Relaxed structures: Al2PAs

In strained Al2PAs, one Al atom in 14 (next to 3 As and 1 P) was replaced by Mg, Ge or Pb. All runs used one cell of 28 atoms, in which the atoms and the lattice normal to the strained plane relaxed.

Al2PAs (R3m), under +0.5% of biaxial strain in the (0001) plane ({111} on the underlying cubic axes), relaxed in PBEsol (GPAW):
{"group": "R3m", "cell": {"a": 3.961, "c": 19.288}, "sites": [["Al", "3a", 0, 0, 0.5024], ["Al", "3a", 0, 0, 0.9973], ["As", "3a", 0, 0, 0.1248], ["P", "3a", 0, 0, 0.6255]]}

Mg substituting for Al (next to 3 As and 1 P) in Al2PAs (R3m), under +0.5% of biaxial strain in the (0001) plane ({111} on the underlying cubic axes), 1 in 14, relaxed in PBEsol (GPAW):
{"group": "R3", "cell": {"a": 10.481, "c": 19.495}, "sites": [["Al", "3a", 0, 0, 0.4322], ["Al", "9b", 0.0462, 0.2377, 0.5932], ["Al", "9b", 0.0488, 0.2407, 0.0988], ["Al", "9b", 0.143, 0.7139, 0.43], ["Al", "9b", 0.1446, 0.7159, 0.9249], ["As", "3a", 0, 0, 0.3048], ["As", "9b", 0.0494, 0.246, 0.9736], ["As", "9b", 0.1398, 0.7131, 0.3035], ["Mg", "3a", 0, 0, 0.9228], ["P", "3a", 0, 0, 0.7959], ["P", "9b", 0.0494, 0.2384, 0.4713], ["P", "9b", 0.1435, 0.7152, 0.803]]}

Ge substituting for Al (next to 3 As and 1 P) in Al2PAs (R3m), under +0.5% of biaxial strain in the (0001) plane ({111} on the underlying cubic axes), 1 in 14, relaxed in PBEsol (GPAW):
{"group": "R3", "cell": {"a": 10.481, "c": 19.259}, "sites": [["Al", "3a", 0, 0, 0.4309], ["Al", "9b", 0.0472, 0.2374, 0.0988], ["Al", "9b", 0.0479, 0.2364, 0.5921], ["Al", "9b", 0.1414, 0.7113, 0.9256], ["Al", "9b", 0.1423, 0.715, 0.4319], ["As", "3a", 0, 0, 0.3035], ["As", "9b", 0.0488, 0.2422, 0.9704], ["As", "9b", 0.144, 0.7146, 0.3043], ["Ge", "3a", 0, 0, 0.9274], ["P", "3a", 0, 0, 0.8031], ["P", "9b", 0.0468, 0.2375, 0.4692], ["P", "9b", 0.1425, 0.7139, 0.8027]]}

Pb substituting for Al (next to 3 As and 1 P) in Al2PAs (R3m), under +0.5% of biaxial strain in the (0001) plane ({111} on the underlying cubic axes), 1 in 14, relaxed in PBEsol (GPAW):
{"group": "R3", "cell": {"a": 10.481, "c": 19.593}, "sites": [["Al", "3a", 0, 0, 0.4312], ["Al", "9b", 0.0437, 0.2331, 0.5933], ["Al", "9b", 0.0491, 0.2412, 0.1002], ["Al", "9b", 0.1404, 0.7154, 0.4286], ["Al", "9b", 0.1434, 0.7101, 0.9243], ["As", "3a", 0, 0, 0.3042], ["As", "9b", 0.0543, 0.2639, 0.9759], ["As", "9b", 0.1386, 0.7109, 0.3031], ["P", "3a", 0, 0, 0.7888], ["P", "9b", 0.0492, 0.2377, 0.4718], ["P", "9b", 0.1435, 0.7154, 0.8028], ["Pb", "3a", 0, 0, 0.9258]]}
